Relaxed structures: NaLi2CrO4

In NaLi2CrO4, one Na atom in 4 was replaced by Mg, Ca or Sr. All runs used one cell of 32 atoms, in which the atoms and the lattice relaxed.

NaLi2CrO4 (I-42m), spin-polarized, relaxed in HSE06:
{"group": "I-42m", "cell": {"a": 4.889, "c": 7.62}, "sites": [["Cr", "2b", 0, 0, 0.5], ["Li", "4d", 0, 0.5, 0.25], ["Na", "2a", 0, 0, 0], ["O", "8i", 0.1972, 0.1972, 0.6307]]}

Mg substituting for Na in NaLi2CrO4 (I-42m), 1 in 4, spin-polarized, relaxed in r2SCAN:
{"group": "I-4m2", "cell": {"a": 6.805, "c": 15.277}, "sites": [["Cr", "4e", 0, 0, 0.252], ["Cr", "4f", 0, 0.5, 0.5049], ["Li", "16j", 0.2474, 0.2501, 0.1234], ["Mg", "2a", 0, 0, 0], ["Na", "2b", 0, 0, 0.5], ["Na", "2c", 0, 0.5, 0.25], ["Na", "2d", 0, 0.5, 0.75], ["O", "8i", 0, 0.1983, 0.8152], ["O", "8i", 0, 0.2036, 0.3171], ["O", "8i", 0, 0.2752, 0.0543], ["O", "8i", 0, 0.294, 0.5681]]}

Mg substituting for Na in NaLi2CrO4 (I-42m), 1 in 4, spin-polarized, relaxed in PBEsol:
{"group": "I-4m2", "cell": {"a": 6.861, "c": 14.925}, "sites": [["Cr", "4e", 0, 0, 0.2522], ["Cr", "4f", 0, 0.5, 0.5053], ["Li", "16j", 0.2469, 0.2499, 0.1234], ["Mg", "2a", 0, 0, 0], ["Na", "2b", 0, 0, 0.5], ["Na", "2c", 0, 0.5, 0.25], ["Na", "2d", 0, 0.5, 0.75], ["O", "8i", 0, 0.1982, 0.8159], ["O", "8i", 0, 0.2045, 0.3172], ["O", "8i", 0, 0.2766, 0.0541], ["O", "8i", 0, 0.2955, 0.5696]]}

Mg substituting for Na in NaLi2CrO4 (I-42m), 1 in 4, spin-polarized, relaxed in r2SCAN+rVV10:
{"group": "I-4m2", "cell": {"a": 6.835, "c": 14.848}, "sites": [["Cr", "4e", 0, 0, 0.2524], ["Cr", "4f", 0, 0.5, 0.5052], ["Li", "16j", 0.247, 0.2501, 0.1231], ["Mg", "2a", 0, 0, 0], ["Na", "2b", 0, 0, 0.5], ["Na", "2c", 0, 0.5, 0.25], ["Na", "2d", 0, 0.5, 0.75], ["O", "8i", 0, 0.1978, 0.8165], ["O", "8i", 0, 0.2039, 0.3185], ["O", "8i", 0, 0.2753, 0.0547], ["O", "8i", 0, 0.2941, 0.5695]]}

Ca substituting for Na in NaLi2CrO4 (I-42m), 1 in 4, spin-polarized, relaxed in r2SCAN:
{"group": "I-4m2", "cell": {"a": 7.169, "c": 13.678}, "sites": [["Ca", "2a", 0, 0, 0], ["Cr", "4e", 0, 0, 0.2438], ["Cr", "4f", 0, 0.5, 0.5057], ["Li", "16j", 0.2414, 0.2483, 0.3752], ["Na", "2b", 0, 0, 0.5], ["Na", "2c", 0, 0.5, 0.25], ["Na", "2d", 0, 0.5, 0.75], ["O", "8i", 0, 0.1917, 0.8306], ["O", "8i", 0, 0.1951, 0.315], ["O", "8i", 0, 0.2974, 0.5726], ["O", "8i", 0, 0.2992, 0.0659]]}

Ca substituting for Na in NaLi2CrO4 (I-42m), 1 in 4, spin-polarized, relaxed in PBEsol:
{"group": "I-4m2", "cell": {"a": 7.179, "c": 13.561}, "sites": [["Ca", "2a", 0, 0, 0], ["Cr", "4e", 0, 0, 0.2437], ["Cr", "4f", 0, 0.5, 0.5057], ["Li", "16j", 0.242, 0.2488, 0.3737], ["Na", "2b", 0, 0, 0.5], ["Na", "2c", 0, 0.5, 0.25], ["Na", "2d", 0, 0.5, 0.75], ["O", "8i", 0, 0.1926, 0.8313], ["O", "8i", 0, 0.1975, 0.3142], ["O", "8i", 0, 0.2997, 0.574], ["O", "8i", 0, 0.3002, 0.0656]]}

Ca substituting for Na in NaLi2CrO4 (I-42m), 1 in 4, spin-polarized, relaxed in r2SCAN+rVV10:
{"group": "I-4m2", "cell": {"a": 7.168, "c": 13.462}, "sites": [["Ca", "2a", 0, 0, 0], ["Cr", "4e", 0, 0, 0.2442], ["Cr", "4f", 0, 0.5, 0.5056], ["Li", "16j", 0.2417, 0.2485, 0.3752], ["Na", "2b", 0, 0, 0.5], ["Na", "2c", 0, 0.5, 0.25], ["Na", "2d", 0, 0.5, 0.75], ["O", "8i", 0, 0.1916, 0.8313], ["O", "8i", 0, 0.1955, 0.3161], ["O", "8i", 0, 0.2974, 0.5736], ["O", "8i", 0, 0.2992, 0.0668]]}

Sr substituting for Na in NaLi2CrO4 (I-42m), 1 in 4, spin-polarized, relaxed in r2SCAN:
{"group": "I-4m2", "cell": {"a": 7.214, "c": 13.838}, "sites": [["Cr", "4e", 0, 0, 0.2449], ["Cr", "4f", 0, 0.5, 0.5006], ["Li", "16j", 0.2419, 0.2444, 0.3715], ["Na", "2b", 0, 0, 0.5], ["Na", "2c", 0, 0.5, 0.25], ["Na", "2d", 0, 0.5, 0.75], ["O", "8i", 0, 0.1933, 0.8282], ["O", "8i", 0, 0.1942, 0.3158], ["O", "8i", 0, 0.3038, 0.571], ["O", "8i", 0, 0.3082, 0.0733], ["Sr", "2a", 0, 0, 0]]}

Sr substituting for Na in NaLi2CrO4 (I-42m), 1 in 4, spin-polarized, relaxed in PBEsol:
{"group": "I-4m2", "cell": {"a": 7.226, "c": 13.712}, "sites": [["Cr", "4e", 0, 0, 0.2443], ["Cr", "4f", 0, 0.5, 0.5017], ["Li", "16j", 0.2414, 0.2453, 0.3716], ["Na", "2b", 0, 0, 0.5], ["Na", "2c", 0, 0.5, 0.25], ["Na", "2d", 0, 0.5, 0.75], ["O", "8i", 0, 0.1939, 0.8287], ["O", "8i", 0, 0.1954, 0.3145], ["O", "8i", 0, 0.3025, 0.5708], ["O", "8i", 0, 0.3074, 0.0722], ["Sr", "2a", 0, 0, 0]]}

Sr substituting for Na in NaLi2CrO4 (I-42m), 1 in 4, spin-polarized, relaxed in r2SCAN+rVV10:
{"group": "I-4m2", "cell": {"a": 7.206, "c": 13.643}, "sites": [["Cr", "4e", 0, 0, 0.2455], ["Cr", "4f", 0, 0.5, 0.5005], ["Li", "16j", 0.2423, 0.2446, 0.3713], ["Na", "2b", 0, 0, 0.5], ["Na", "2c", 0, 0.5, 0.25], ["Na", "2d", 0, 0.5, 0.75], ["O", "8i", 0, 0.1938, 0.8285], ["O", "8i", 0, 0.1948, 0.3171], ["O", "8i", 0, 0.3039, 0.5717], ["O", "8i", 0, 0.3082, 0.0743], ["Sr", "2a", 0, 0, 0]]}
